Relaxed structures: SrCu3

In SrCu3, one Sr atom in 9 (20-fold site) was replaced by Ca, Ba or La. All runs used one cell of 36 atoms, in which the atoms and the lattice relaxed.

SrCu3 (C2/m), relaxed in r2SCAN:
{"group": "C2/m", "cell": {"a": 9.255, "b": 5.343, "c": 8.979, "beta": 110.23}, "sites": [["Cu", "2d", 0, 0.5, 0.5], ["Cu", "4i", 0.0727, 0.5, 0.2347], ["Cu", "4i", 0.1698, 0.5, 0.0088], ["Cu", "8j", 0.1688, 0.2591, 0.765], ["Sr", "2a", 0, 0, 0], ["Sr", "4i", 0.1417, 0, 0.4255]]}

SrCu3 (C2/m), relaxed in PBEsol:
{"group": "C2/m", "cell": {"a": 9.135, "b": 5.272, "c": 8.924, "beta": 110.09}, "sites": [["Cu", "2d", 0, 0.5, 0.5], ["Cu", "4i", 0.0748, 0.5, 0.2361], ["Cu", "4i", 0.169, 0.5, 0.0066], ["Cu", "8j", 0.1692, 0.2565, 0.7636], ["Sr", "2a", 0, 0, 0], ["Sr", "4i", 0.1414, 0, 0.4246]]}

SrCu3 (C2/m), relaxed in r2SCAN+D3(BJ):
{"group": "C2/m", "cell": {"a": 9.141, "b": 5.275, "c": 8.928, "beta": 110.04}, "sites": [["Cu", "2d", 0, 0.5, 0.5], ["Cu", "4i", 0.074, 0.5, 0.2356], ["Cu", "4i", 0.1694, 0.5, 0.0076], ["Cu", "8j", 0.169, 0.2573, 0.7642], ["Sr", "2a", 0, 0, 0], ["Sr", "4i", 0.1417, 0, 0.4253]]}

SrCu3 (C2/m), relaxed in HSE06:
{"group": "C2/m", "cell": {"a": 9.421, "b": 5.437, "c": 9.165, "beta": 110.03}, "sites": [["Cu", "2d", 0, 0.5, 0.5], ["Cu", "4i", 0.0728, 0.5, 0.2351], ["Cu", "4i", 0.1701, 0.5, 0.0087], ["Cu", "8j", 0.1688, 0.2587, 0.7644], ["Sr", "2a", 0, 0, 0], ["Sr", "4i", 0.1411, 0, 0.4237]]}

Ca substituting for Sr (20-fold site) in SrCu3 (C2/m), 1 in 9, relaxed in r2SCAN:
{"group": "C2/m", "cell": {"a": 9.193, "b": 15.923, "c": 8.993, "beta": 110.06}, "sites": [["Ca", "2a", 0, 0, 0], ["Cu", "2d", 0, 0.5, 0.5], ["Cu", "4h", 0, 0.1664, 0.5], ["Cu", "4i", 0.0731, 0.5, 0.2312], ["Cu", "4i", 0.1779, 0.5, 0.0076], ["Cu", "8j", 0.0734, 0.1657, 0.2351], ["Cu", "8j", 0.1653, 0.1624, 0.0079], ["Cu", "8j", 0.1677, 0.0855, 0.7648], ["Cu", "8j", 0.1702, 0.4199, 0.7645], ["Cu", "8j", 0.1706, 0.2476, 0.7683], ["Sr", "4g", 0, 0.3333, 0], ["Sr", "4i", 0.1411, 0, 0.4231], ["Sr", "8j", 0.141, 0.3333, 0.4237]]}

Ca substituting for Sr (20-fold site) in SrCu3 (C2/m), 1 in 9, relaxed in PBEsol:
{"group": "C2/m", "cell": {"a": 9.082, "b": 15.725, "c": 8.934, "beta": 109.94}, "sites": [["Ca", "2a", 0, 0, 0], ["Cu", "2d", 0, 0.5, 0.5], ["Cu", "4h", 0, 0.1665, 0.5], ["Cu", "4i", 0.0747, 0.5, 0.2329], ["Cu", "4i", 0.1765, 0.5, 0.0058], ["Cu", "8j", 0.0753, 0.1657, 0.2365], ["Cu", "8j", 0.165, 0.1627, 0.006], ["Cu", "8j", 0.168, 0.0848, 0.7634], ["Cu", "8j", 0.1705, 0.4191, 0.7631], ["Cu", "8j", 0.1707, 0.2482, 0.7666], ["Sr", "4g", 0, 0.3333, 0], ["Sr", "4i", 0.141, 0, 0.4227], ["Sr", "8j", 0.1408, 0.3333, 0.4231]]}

Ca substituting for Sr (20-fold site) in SrCu3 (C2/m), 1 in 9, relaxed in r2SCAN+D3(BJ):
{"group": "C2/m", "cell": {"a": 9.08, "b": 15.72, "c": 8.942, "beta": 109.86}, "sites": [["Ca", "2a", 0, 0, 0], ["Cu", "2d", 0, 0.5, 0.5], ["Cu", "4h", 0, 0.1664, 0.5], ["Cu", "4i", 0.0743, 0.5, 0.2323], ["Cu", "4i", 0.1773, 0.5, 0.0065], ["Cu", "8j", 0.0746, 0.1657, 0.2359], ["Cu", "8j", 0.165, 0.1625, 0.0067], ["Cu", "8j", 0.1679, 0.0849, 0.764], ["Cu", "8j", 0.1703, 0.4193, 0.7637], ["Cu", "8j", 0.1707, 0.2481, 0.7673], ["Sr", "4g", 0, 0.3333, 0], ["Sr", "4i", 0.1412, 0, 0.4231], ["Sr", "8j", 0.141, 0.3332, 0.4236]]}

Ca substituting for Sr (20-fold site) in SrCu3 (C2/m), 1 in 9, relaxed in HSE06:
{"group": "C2/m", "cell": {"a": 9.366, "b": 16.207, "c": 9.172, "beta": 109.88}, "sites": [["Ca", "2a", 0, 0, 0], ["Cu", "2d", 0, 0.5, 0.5], ["Cu", "4h", 0, 0.1664, 0.5], ["Cu", "4i", 0.0733, 0.5, 0.2318], ["Cu", "4i", 0.1779, 0.5, 0.0074], ["Cu", "8j", 0.0733, 0.1658, 0.2354], ["Cu", "8j", 0.1658, 0.1625, 0.0077], ["Cu", "8j", 0.168, 0.0853, 0.7643], ["Cu", "8j", 0.1701, 0.4197, 0.764], ["Cu", "8j", 0.1706, 0.2479, 0.7676], ["Sr", "4g", 0, 0.3333, 0], ["Sr", "4i", 0.14, 0, 0.4204], ["Sr", "8j", 0.1405, 0.3334, 0.422]]}

Ba substituting for Sr (20-fold site) in SrCu3 (C2/m), 1 in 9, relaxed in r2SCAN:
{"group": "C2/m", "cell": {"a": 9.331, "b": 16.161, "c": 8.952, "beta": 110.43}, "sites": [["Ba", "2a", 0, 0, 0], ["Cu", "2d", 0, 0.5, 0.5], ["Cu", "4h", 0, 0.1668, 0.5], ["Cu", "4i", 0.0723, 0.5, 0.2374], ["Cu", "4i", 0.1645, 0.5, 0.0108], ["Cu", "8j", 0.0711, 0.1684, 0.2352], ["Cu", "8j", 0.1653, 0.4196, 0.7647], ["Cu", "8j", 0.1674, 0.2465, 0.7627], ["Cu", "8j", 0.1702, 0.088, 0.7642], ["Cu", "8j", 0.1731, 0.1695, 0.0105], ["Sr", "4g", 0, 0.3333, 0], ["Sr", "4i", 0.1419, 0, 0.4268], ["Sr", "8j", 0.1427, 0.3335, 0.4276]]}

Ba substituting for Sr (20-fold site) in SrCu3 (C2/m), 1 in 9, relaxed in PBEsol:
{"group": "C2/m", "cell": {"a": 9.177, "b": 15.892, "c": 8.922, "beta": 110.19}, "sites": [["Ba", "2a", 0, 0, 0], ["Cu", "2d", 0, 0.5, 0.5], ["Cu", "4h", 0, 0.1667, 0.5], ["Cu", "4i", 0.0752, 0.5, 0.2383], ["Cu", "4i", 0.1642, 0.5, 0.0073], ["Cu", "8j", 0.0743, 0.1681, 0.2366], ["Cu", "8j", 0.1667, 0.4184, 0.7633], ["Cu", "8j", 0.1683, 0.2477, 0.7618], ["Cu", "8j", 0.1707, 0.0865, 0.763], ["Cu", "8j", 0.1714, 0.1691, 0.0072], ["Sr", "4g", 0, 0.3333, 0], ["Sr", "4i", 0.1414, 0, 0.4254], ["Sr", "8j", 0.142, 0.3334, 0.426]]}

Ba substituting for Sr (20-fold site) in SrCu3 (C2/m), 1 in 9, relaxed in r2SCAN+D3(BJ):
{"group": "C2/m", "cell": {"a": 9.194, "b": 15.914, "c": 8.925, "beta": 110.17}, "sites": [["Ba", "2a", 0, 0, 0], ["Cu", "2d", 0, 0.5, 0.5], ["Cu", "4h", 0, 0.1668, 0.5], ["Cu", "4i", 0.0743, 0.5, 0.2379], ["Cu", "4i", 0.1641, 0.5, 0.0085], ["Cu", "8j", 0.0734, 0.1683, 0.2362], ["Cu", "8j", 0.1662, 0.4186, 0.7637], ["Cu", "8j", 0.1681, 0.2475, 0.7622], ["Cu", "8j", 0.1707, 0.0869, 0.7633], ["Cu", "8j", 0.1722, 0.1693, 0.0083], ["Sr", "4g", 0, 0.3333, 0], ["Sr", "4i", 0.1416, 0, 0.4261], ["Sr", "8j", 0.1424, 0.3335, 0.427]]}

Ba substituting for Sr (20-fold site) in SrCu3 (C2/m), 1 in 9, relaxed in HSE06:
{"group": "C2/m", "cell": {"a": 9.487, "b": 16.437, "c": 9.146, "beta": 110.2}, "sites": [["Ba", "2a", 0, 0, 0], ["Cu", "2d", 0, 0.5, 0.5], ["Cu", "4h", 0, 0.1668, 0.5], ["Cu", "4i", 0.0722, 0.5, 0.2379], ["Cu", "4i", 0.1645, 0.5, 0.0103], ["Cu", "8j", 0.0719, 0.1681, 0.2357], ["Cu", "8j", 0.1661, 0.4193, 0.7642], ["Cu", "8j", 0.1674, 0.2467, 0.762], ["Cu", "8j", 0.1698, 0.0876, 0.7638], ["Cu", "8j", 0.1732, 0.1697, 0.0099], ["Sr", "4g", 0, 0.3334, 0], ["Sr", "4i", 0.1418, 0, 0.4259], ["Sr", "8j", 0.142, 0.3334, 0.4256]]}

La substituting for Sr (20-fold site) in SrCu3 (C2/m), 1 in 9, relaxed in r2SCAN:
{"group": "C2/m", "cell": {"a": 9.223, "b": 15.981, "c": 9.008, "beta": 110.11}, "sites": [["Cu", "2d", 0, 0.5, 0.5], ["Cu", "4h", 0, 0.1669, 0.5], ["Cu", "4i", 0.0702, 0.5, 0.2332], ["Cu", "4i", 0.172, 0.5, 0.0092], ["Cu", "8j", 0.0738, 0.1649, 0.2352], ["Cu", "8j", 0.1661, 0.0856, 0.7655], ["Cu", "8j", 0.1686, 0.1661, 0.0089], ["Cu", "8j", 0.1686, 0.2464, 0.7656], ["Cu", "8j", 0.1721, 0.4202, 0.7649], ["La", "2a", 0, 0, 0], ["Sr", "4g", 0, 0.3335, 0], ["Sr", "4i", 0.1443, 0, 0.4319], ["Sr", "8j", 0.141, 0.3331, 0.4245]]}

La substituting for Sr (20-fold site) in SrCu3 (C2/m), 1 in 9, relaxed in PBEsol:
{"group": "C2/m", "cell": {"a": 9.097, "b": 15.758, "c": 8.955, "beta": 109.89}, "sites": [["Cu", "2d", 0, 0.5, 0.5], ["Cu", "4h", 0, 0.167, 0.5], ["Cu", "4i", 0.073, 0.5, 0.2345], ["Cu", "4i", 0.1714, 0.5, 0.0066], ["Cu", "8j", 0.0755, 0.1651, 0.2366], ["Cu", "8j", 0.1668, 0.0847, 0.7642], ["Cu", "8j", 0.1676, 0.1659, 0.0066], ["Cu", "8j", 0.1693, 0.2475, 0.7645], ["Cu", "8j", 0.1721, 0.4194, 0.7635], ["La", "2a", 0, 0, 0], ["Sr", "4g", 0, 0.3335, 0], ["Sr", "4i", 0.1436, 0, 0.4304], ["Sr", "8j", 0.1409, 0.3332, 0.4235]]}

La substituting for Sr (20-fold site) in SrCu3 (C2/m), 1 in 9, relaxed in r2SCAN+D3(BJ):
{"group": "C2/m", "cell": {"a": 9.11, "b": 15.773, "c": 8.96, "beta": 109.91}, "sites": [["Cu", "2d", 0, 0.5, 0.5], ["Cu", "4h", 0, 0.1671, 0.5], ["Cu", "4i", 0.0718, 0.5, 0.2341], ["Cu", "4i", 0.1712, 0.5, 0.0079], ["Cu", "8j", 0.0748, 0.1651, 0.2361], ["Cu", "8j", 0.1666, 0.0851, 0.7646], ["Cu", "8j", 0.1683, 0.1662, 0.0076], ["Cu", "8j", 0.169, 0.2472, 0.7647], ["Cu", "8j", 0.1718, 0.4196, 0.7639], ["La", "2a", 0, 0, 0], ["Sr", "4g", 0, 0.3335, 0], ["Sr", "4i", 0.1442, 0, 0.4315], ["Sr", "8j", 0.1411, 0.3331, 0.4244]]}

La substituting for Sr (20-fold site) in SrCu3 (C2/m), 1 in 9, relaxed in HSE06:
{"group": "C2/m", "cell": {"a": 9.385, "b": 16.273, "c": 9.184, "beta": 110.12}, "sites": [["Cu", "2d", 0, 0.5, 0.5], ["Cu", "4h", 0, 0.1669, 0.5], ["Cu", "4i", 0.0705, 0.5, 0.2335], ["Cu", "4i", 0.1727, 0.5, 0.0091], ["Cu", "8j", 0.0742, 0.1645, 0.2352], ["Cu", "8j", 0.1657, 0.0854, 0.7653], ["Cu", "8j", 0.1684, 0.2463, 0.7653], ["Cu", "8j", 0.1687, 0.1657, 0.0089], ["Cu", "8j", 0.1725, 0.4204, 0.7646], ["La", "2a", 0, 0, 0], ["Sr", "4g", 0, 0.3334, 0], ["Sr", "4i", 0.1436, 0, 0.4302], ["Sr", "8j", 0.1406, 0.3331, 0.4232]]}
